Trigonal Sn2ZrS3Te3 from first principles

This crystal was modelled from Hf2ZrS3Te3 (P3m1; itself made from HfS2 by substitution) by replacing Hf by Sn.

r2SCAN+rVV10: meta-GGA DFT (VASP), gave the structure
HSE06: hybrid DFT (VASP), at the r2SCAN+rVV10 geometry
rev-vdW-DF2: plane-wave DFT (VASP), relaxed for itself
SG4: plane-wave DFT (VASP), at the r2SCAN+rVV10 geometry

Computing times, on virtual CPUs of a shared AMD EPYC server
Method | k-points | One run
r2SCAN+rVV10 (VASP) | 9×9×2 | 3.3 min on 2 CPUs
rev-vdW-DF2 (VASP) | 9×9×2 | 2.9 min on 1 CPU
SG4 (VASP) | 9×9×2 | 2.1 min on 1 CPU
SCAN (VASP) | 9×9×2 | 30 min on 1 CPU
HSE06 (VASP) | 8×8×2 | 8.5 min on 16 CPUs
One run is the wall time to compute the 9-atom cell from scratch, at fixed geometry with those k-points, plus any analysis of its bands, orbitals and charges, which differs between methods. HSE06 (VASP) takes its exact exchange from every second k-point along each axis.

The formation energy's elemental references include the S8 molecule. HSE06 tends to make a metal's bands too wide and its moments too large, so a GGA is often nearer to measurement. SG4 is a GGA for solids, built on the semiclassical atom's expansion to fourth order. The density of states is a broadened average over interpolated bands, and can be 20% or more from the value at the Fermi level itself.

The crystal is trigonal (P3m1). Its primitive cell in extended XYZ format, in Å:
9
Lattice="3.8635 0 0 -1.9317 3.3459 0 0 0 19.1541" pbc="T T T"
S 1.932 1.115 4.798
S 0 2.231 1.842
S 0 2.231 7.601
Zr 0 0 0.579
Te 1.932 1.115 10.739
Te 1.932 1.115 17.84
Te 0 2.231 14.438
Sn 0 0 6.193
Sn 0 0 12.586

Formation energy (eV/atom): r2SCAN+rVV10 gives −0.679, rev-vdW-DF2 gives −0.598
Volume per atom (Å³): r2SCAN+rVV10 gives 27.51, rev-vdW-DF2 gives 27.06
Density of states at E_F (states/eV per atom): r2SCAN+rVV10 gives 0.20, HSE06 gives 0.13, rev-vdW-DF2 gives 0.35, SG4 gives 0.27

It has no band gap in r2SCAN+rVV10. It has none in HSE06 either.